Relaxed structures: ZrIrPtZn

Films of ZrIrPtZn with (100) faces were cut to different thicknesses. Each has the bulk's composition, and bare surfaces. The in-plane lattice was held at the bulk's, and all atoms relaxed.

The (100) surface of ZrIrPtZn (I-4m2), 4.1 Å film, relaxed in r2SCAN (VASP):
8
Lattice="7.3943 0 0 0 4.1516 0 0 0 15.0462" pbc="T T F"
Pt 1.485 0 6.275
Zn 7.183 2.076 6.315
Zr 4.15 2.076 6.437
Ir 5.668 0 6.995
Ir 1.971 2.076 8.052
Zr 0.452 0 8.609
Zn 3.486 0 8.731
Pt 5.182 2.076 8.771

The (100) surface of ZrIrPtZn (I-4m2), 4.1 Å film, relaxed in PBEsol (VASP):
8
Lattice="7.4032 0 0 0 4.1081 0 0 0 15.0462" pbc="T T F"
Pt 1.574 0 6.297
Zn 7.187 2.054 6.356
Zr 4.105 2.054 6.454
Ir 5.641 0 6.991
Ir 1.94 2.054 8.055
Zr 0.404 0 8.592
Zn 3.486 0 8.69
Pt 5.276 2.054 8.749

The (100) surface of ZrIrPtZn (I-4m2), 6.1 Å film, relaxed in r2SCAN (VASP):
12
Lattice="7.3943 0 0 0 4.1516 0 0 0 17.0925" pbc="T T F"
Zn 7.36 2.076 6.236
Zr 3.731 2.076 6.399
Pt 1.814 0 6.581
Ir 5.572 0 6.609
Zr 0 0 8.546
Zn 3.702 0 8.546
Ir 1.962 2.076 8.546
Pt 5.443 2.076 8.546
Pt 1.814 0 10.512
Ir 5.572 0 10.484
Zr 3.731 2.076 10.693
Zn 7.36 2.076 10.857

The (100) surface of ZrIrPtZn (I-4m2), 6.1 Å film, relaxed in PBEsol (VASP):
12
Lattice="7.4032 0 0 0 4.1081 0 0 0 17.0925" pbc="T T F"
Zn 7.377 2.054 6.29
Zr 3.734 2.054 6.411
Pt 1.832 0 6.604
Ir 5.573 0 6.634
Zr 0.003 0 8.546
Zn 3.7 0 8.546
Ir 1.954 2.054 8.546
Pt 5.432 2.054 8.546
Pt 1.832 0 10.488
Ir 5.573 0 10.458
Zr 3.734 2.054 10.682
Zn 7.377 2.054 10.803

The (100) surface of ZrIrPtZn (I-4m2), 8.2 Å film, relaxed in r2SCAN (VASP):
16
Lattice="7.3943 0 0 0 4.1516 0 0 0 19.1387" pbc="T T F"
Zn 7.342 2.076 6.194
Zr 3.754 2.076 6.389
Pt 1.798 0 6.552
Ir 5.561 0 6.616
Zr 0.001 0 8.514
Zn 3.693 0 8.496
Ir 1.909 2.076 8.495
Pt 5.518 2.076 8.569
Pt 1.821 0 10.57
Ir 5.606 0 10.644
Zr 3.699 2.076 10.624
Zn 7.39 2.076 10.642
Ir 1.864 2.076 12.522
Pt 5.495 2.076 12.586
Zr 0.057 0 12.75
Zn 3.645 0 12.944

The (100) surface of ZrIrPtZn (I-4m2), 8.2 Å film, relaxed in PBEsol (VASP):
16
Lattice="7.4032 0 0 0 4.1081 0 0 0 19.1387" pbc="T T F"
Zn 7.352 2.054 6.257
Zr 3.759 2.054 6.412
Pt 1.82 0 6.59
Ir 5.558 0 6.649
Zr 0 0 8.522
Zn 3.699 0 8.522
Ir 1.906 2.054 8.505
Pt 5.518 2.054 8.579
Pt 1.817 0 10.56
Ir 5.608 0 10.634
Zr 3.702 2.054 10.616
Zn 7.401 2.054 10.616
Ir 1.856 2.054 12.489
Pt 5.522 2.054 12.549
Zr 0.057 0 12.727
Zn 3.651 0 12.882

The (100) surface of ZrIrPtZn (I-4m2), 10.2 Å film, relaxed in r2SCAN (VASP):
20
Lattice="7.3943 0 0 0 4.1516 0 0 0 21.185" pbc="T T F"
Zn 7.351 2.076 6.211
Zr 3.765 2.076 6.368
Pt 1.803 0 6.556
Ir 5.576 0 6.605
Zr 0.004 0 8.516
Zn 3.684 0 8.461
Ir 1.9 2.076 8.495
Pt 5.493 2.076 8.561
Pt 1.868 0 10.592
Ir 5.538 0 10.592
Zn 0.022 2.076 10.592
Zr 3.666 2.076 10.592
Pt 5.493 2.076 12.624
Zr 0.004 0 12.669
Zn 3.684 0 12.724
Ir 1.9 2.076 12.69
Pt 1.803 0 14.629
Ir 5.576 0 14.58
Zr 3.765 2.076 14.817
Zn 7.351 2.076 14.974

The (100) surface of ZrIrPtZn (I-4m2), 10.2 Å film, relaxed in PBEsol (VASP):
20
Lattice="7.4032 0 0 0 4.1081 0 0 0 21.185" pbc="T T F"
Zn 7.355 2.054 6.276
Zr 3.767 2.054 6.407
Pt 1.82 0 6.602
Ir 5.576 0 6.652
Zr 0.007 0 8.537
Zn 3.694 0 8.499
Ir 1.899 2.054 8.515
Pt 5.499 2.054 8.581
Pt 1.867 0 10.592
Ir 5.545 0 10.592
Zn 0.016 2.054 10.592
Zr 3.669 2.054 10.592
Zr 0.007 0 12.648
Pt 5.499 2.054 12.604
Zn 3.694 0 12.686
Ir 1.899 2.054 12.67
Ir 5.576 0 14.533
Pt 1.82 0 14.583
Zr 3.767 2.054 14.778
Zn 7.355 2.054 14.909
